Relaxed structures: Zr3CN

In Zr3CN, one Zr atom in 21 (next to 3 N) was replaced by Ti, Mo or Hf. All runs used one cell of 35 atoms, in which the atoms and the lattice relaxed.

Zr3CN (R3m), relaxed in r2SCAN+D3(BJ):
{"group": "R3m", "cell": {"a": 3.3, "c": 23.75}, "sites": [["C", "3a", 0, 0, 0.6097], ["N", "3a", 0, 0, 0.3908], ["Zr", "3a", 0, 0, 0.0003], ["Zr", "3a", 0, 0, 0.2242], ["Zr", "3a", 0, 0, 0.775]]}

Ti substituting for Zr (next to 3 N) in Zr3CN (R3m), 1 in 21, spin-polarized, relaxed in r2SCAN:
{"group": "R3", "cell": {"a": 8.734, "c": 23.777}, "sites": [["C", "3a", 0, 0, 0.9616], ["C", "9b", 0.0471, 0.2381, 0.6288], ["C", "9b", 0.1422, 0.713, 0.9617], ["N", "3a", 0, 0, 0.18], ["N", "9b", 0.0464, 0.2312, 0.8461], ["N", "9b", 0.1433, 0.7141, 0.1803], ["Ti", "3a", 0, 0, 0.8023], ["Zr", "3a", 0, 0, 0.3469], ["Zr", "3a", 0, 0, 0.5711], ["Zr", "9b", 0.0474, 0.2382, 0.2376], ["Zr", "9b", 0.0486, 0.2408, 0.463], ["Zr", "9b", 0.0492, 0.238, 0.0135], ["Zr", "9b", 0.1425, 0.7158, 0.7963], ["Zr", "9b", 0.143, 0.7144, 0.5711], ["Zr", "9b", 0.1437, 0.7138, 0.3478]]}

Ti substituting for Zr (next to 3 N) in Zr3CN (R3m), 1 in 21, spin-polarized, relaxed in PBEsol:
{"group": "R3", "cell": {"a": 8.666, "c": 23.536}, "sites": [["C", "3a", 0, 0, 0.9619], ["C", "9b", 0.0473, 0.2381, 0.629], ["C", "9b", 0.1419, 0.7128, 0.9619], ["N", "3a", 0, 0, 0.1798], ["N", "9b", 0.0464, 0.2311, 0.8459], ["N", "9b", 0.1432, 0.7141, 0.1801], ["Ti", "3a", 0, 0, 0.8033], ["Zr", "3a", 0, 0, 0.347], ["Zr", "3a", 0, 0, 0.5707], ["Zr", "9b", 0.0472, 0.2381, 0.2373], ["Zr", "9b", 0.0479, 0.2401, 0.4631], ["Zr", "9b", 0.0495, 0.2381, 0.0134], ["Zr", "9b", 0.1428, 0.7146, 0.5708], ["Zr", "9b", 0.143, 0.716, 0.7964], ["Zr", "9b", 0.144, 0.7141, 0.3477]]}

Ti substituting for Zr (next to 3 N) in Zr3CN (R3m), 1 in 21, spin-polarized, relaxed in r2SCAN+D3(BJ):
{"group": "R3", "cell": {"a": 8.697, "c": 23.669}, "sites": [["C", "3a", 0, 0, 0.4669], ["C", "9b", 0.0463, 0.8088, 0.1335], ["C", "9b", 0.1424, 0.4286, 0.4664], ["N", "3a", 0, 0, 0.2486], ["N", "9b", 0.0475, 0.8101, 0.915], ["N", "9b", 0.1485, 0.4354, 0.2492], ["Ti", "3a", 0, 0, 0.6267], ["Zr", "3a", 0, 0, 0.0813], ["Zr", "3a", 0, 0, 0.8574], ["Zr", "9b", 0.0472, 0.8105, 0.7471], ["Zr", "9b", 0.0478, 0.8097, 0.5242], ["Zr", "9b", 0.0492, 0.8091, 0.2993], ["Zr", "9b", 0.1412, 0.4259, 0.6326], ["Zr", "9b", 0.1425, 0.4284, 0.8577], ["Zr", "9b", 0.1446, 0.4287, 0.0814]]}

Mo substituting for Zr (next to 3 N) in Zr3CN (R3m), 1 in 21, relaxed in r2SCAN:
{"group": "R3", "cell": {"a": 8.725, "c": 23.713}, "sites": [["C", "3a", 0, 0, 0.4676], ["C", "9b", 0.0468, 0.8088, 0.1335], ["C", "9b", 0.143, 0.4289, 0.4663], ["Mo", "3a", 0, 0, 0.6338], ["N", "3a", 0, 0, 0.2483], ["N", "9b", 0.0462, 0.8083, 0.9148], ["N", "9b", 0.1435, 0.4295, 0.2486], ["Zr", "3a", 0, 0, 0.0811], ["Zr", "3a", 0, 0, 0.857], ["Zr", "9b", 0.0468, 0.8122, 0.7458], ["Zr", "9b", 0.0477, 0.811, 0.5249], ["Zr", "9b", 0.0489, 0.8082, 0.299], ["Zr", "9b", 0.1404, 0.4241, 0.6323], ["Zr", "9b", 0.1429, 0.4285, 0.8572], ["Zr", "9b", 0.1456, 0.4286, 0.0816]]}

Mo substituting for Zr (next to 3 N) in Zr3CN (R3m), 1 in 21, relaxed in PBEsol:
{"group": "R3", "cell": {"a": 8.66, "c": 23.446}, "sites": [["C", "3a", 0, 0, 0.3243], ["C", "9b", 0.046, 0.8083, 0.9903], ["C", "9b", 0.1428, 0.4289, 0.323], ["Mo", "3a", 0, 0, 0.4867], ["N", "3a", 0, 0, 0.1058], ["N", "9b", 0.0467, 0.8091, 0.7722], ["N", "9b", 0.1442, 0.4301, 0.1065], ["Zr", "3a", 0, 0, 0.7144], ["Zr", "3a", 0, 0, 0.9384], ["Zr", "9b", 0.0467, 0.8121, 0.603], ["Zr", "9b", 0.048, 0.8106, 0.3824], ["Zr", "9b", 0.0487, 0.8087, 0.1562], ["Zr", "9b", 0.141, 0.4258, 0.4895], ["Zr", "9b", 0.1423, 0.4283, 0.7149], ["Zr", "9b", 0.1461, 0.4288, 0.9389]]}

Mo substituting for Zr (next to 3 N) in Zr3CN (R3m), 1 in 21, relaxed in r2SCAN+D3(BJ):
{"group": "R3", "cell": {"a": 8.686, "c": 23.62}, "sites": [["C", "3a", 0, 0, 0.6753], ["C", "9b", 0.0474, 0.2378, 0.3433], ["C", "9b", 0.1421, 0.7134, 0.676], ["Mo", "3a", 0, 0, 0.5085], ["N", "3a", 0, 0, 0.8946], ["N", "9b", 0.0474, 0.2371, 0.5608], ["N", "9b", 0.1418, 0.713, 0.8947], ["Zr", "3a", 0, 0, 0.0621], ["Zr", "3a", 0, 0, 0.2859], ["Zr", "9b", 0.0477, 0.2382, 0.9523], ["Zr", "9b", 0.0498, 0.2426, 0.1769], ["Zr", "9b", 0.0503, 0.2381, 0.7284], ["Zr", "9b", 0.1415, 0.7155, 0.5101], ["Zr", "9b", 0.1442, 0.7144, 0.2846], ["Zr", "9b", 0.1457, 0.7135, 0.0641]]}

Hf substituting for Zr (next to 3 N) in Zr3CN (R3m), 1 in 21, relaxed in r2SCAN:
{"group": "R3", "cell": {"a": 8.76, "c": 23.836}, "sites": [["C", "3a", 0, 0, 0.9616], ["C", "9b", 0.0476, 0.2382, 0.6285], ["C", "9b", 0.1427, 0.7139, 0.9616], ["Hf", "3a", 0, 0, 0.7978], ["N", "3a", 0, 0, 0.1805], ["N", "9b", 0.0471, 0.2349, 0.8469], ["N", "9b", 0.1431, 0.7144, 0.1806], ["Zr", "3a", 0, 0, 0.3469], ["Zr", "3a", 0, 0, 0.5712], ["Zr", "9b", 0.0475, 0.2381, 0.2377], ["Zr", "9b", 0.0477, 0.2384, 0.4632], ["Zr", "9b", 0.0482, 0.2382, 0.0135], ["Zr", "9b", 0.1424, 0.7144, 0.5713], ["Zr", "9b", 0.1428, 0.7144, 0.7965], ["Zr", "9b", 0.1435, 0.7144, 0.3473]]}

Hf substituting for Zr (next to 3 N) in Zr3CN (R3m), 1 in 21, relaxed in PBEsol:
{"group": "R3", "cell": {"a": 8.691, "c": 23.581}, "sites": [["C", "3a", 0, 0, 0.962], ["C", "9b", 0.0476, 0.2382, 0.6288], ["C", "9b", 0.1427, 0.714, 0.962], ["Hf", "3a", 0, 0, 0.7978], ["N", "3a", 0, 0, 0.1803], ["N", "9b", 0.0472, 0.2356, 0.8468], ["N", "9b", 0.1431, 0.7144, 0.1803], ["Zr", "3a", 0, 0, 0.3468], ["Zr", "3a", 0, 0, 0.5709], ["Zr", "9b", 0.0475, 0.2381, 0.2374], ["Zr", "9b", 0.048, 0.2386, 0.4635], ["Zr", "9b", 0.0481, 0.2382, 0.0135], ["Zr", "9b", 0.1425, 0.7144, 0.571], ["Zr", "9b", 0.1427, 0.7144, 0.7968], ["Zr", "9b", 0.1434, 0.7144, 0.3472]]}

Hf substituting for Zr (next to 3 N) in Zr3CN (R3m), 1 in 21, relaxed in r2SCAN+D3(BJ):
{"group": "R3", "cell": {"a": 8.724, "c": 23.73}, "sites": [["C", "3a", 0, 0, 0.676], ["C", "9b", 0.0476, 0.2382, 0.3428], ["C", "9b", 0.1427, 0.7139, 0.676], ["Hf", "3a", 0, 0, 0.5118], ["N", "3a", 0, 0, 0.8948], ["N", "9b", 0.0471, 0.2351, 0.5612], ["N", "9b", 0.1431, 0.7144, 0.8949], ["Zr", "3a", 0, 0, 0.0616], ["Zr", "3a", 0, 0, 0.2854], ["Zr", "9b", 0.0475, 0.2381, 0.952], ["Zr", "9b", 0.0477, 0.2384, 0.1771], ["Zr", "9b", 0.0482, 0.2382, 0.7282], ["Zr", "9b", 0.1424, 0.7144, 0.2856], ["Zr", "9b", 0.1428, 0.7144, 0.5104], ["Zr", "9b", 0.1435, 0.7144, 0.0619]]}
